Relaxed structures: Ti2Si2N4SO

Biaxial strain was applied to Ti2Si2N4SO in the (001) plane. Positive strain is tensile. Indices refer to the conventional cell of the ordered crystal (Cm). The atoms and the rest of the lattice relaxed, so that the only stress is the imposed one.

Ti2Si2N4SO (Cm), -0.5% biaxial strain in the (001) plane, relaxed in PBE (VASP):
{"group": "Cm", "cell": {"a": 5.309, "b": 9.806, "c": 5.196, "beta": 99.51}, "sites": [["N", "4b", 0.1342, 0.19, 0.8907], ["N", "4b", 0.4795, 0.2417, 0.3796], ["O", "2a", 0.1847, 0, 0.2962], ["S", "2a", 0.1239, 0.5, 0.8547], ["Si", "4b", 0.1953, 0.1642, 0.2223], ["Ti", "4b", 0.2867, 0.3128, 0.6892]]}

Ti2Si2N4SO (Cm), -1% biaxial strain in the (001) plane, relaxed in PBE (VASP):
{"group": "Cm", "cell": {"a": 5.283, "b": 9.757, "c": 5.199, "beta": 99.39}, "sites": [["N", "4b", 0.0192, 0.2594, 0.6208], ["N", "4b", 0.3649, 0.3106, 0.11], ["O", "2a", 0.3182, 0.5, 0.7025], ["S", "2a", 0.3772, 0, 0.1416], ["Si", "4b", 0.3046, 0.3357, 0.7784], ["Ti", "4b", 0.2136, 0.1867, 0.3115]]}

Ti2Si2N4SO (Cm), -1.5% biaxial strain in the (001) plane, relaxed in PBE (VASP):
{"group": "Cm", "cell": {"a": 5.256, "b": 9.708, "c": 5.2, "beta": 99.24}, "sites": [["N", "4b", 0.0178, 0.2608, 0.6212], ["N", "4b", 0.3638, 0.3112, 0.1107], ["O", "2a", 0.3221, 0.5, 0.7011], ["S", "2a", 0.3778, 0, 0.1376], ["Si", "4b", 0.3046, 0.3357, 0.7793], ["Ti", "4b", 0.2137, 0.1862, 0.3122]]}

Ti2Si2N4SO (Cm), -1.5% biaxial strain in the (001) plane, other dimensions held, relaxed in PBE (VASP):
{"group": "Cm", "cell": {"a": 5.256, "b": 9.708, "c": 5.19, "beta": 99.43}, "sites": [["N", "4b", 0.0178, 0.2607, 0.6214], ["N", "4b", 0.3636, 0.3113, 0.1113], ["O", "2a", 0.3218, 0.5, 0.7004], ["S", "2a", 0.3774, 0, 0.1362], ["Si", "4b", 0.3048, 0.3358, 0.7793], ["Ti", "4b", 0.2142, 0.186, 0.3124]]}
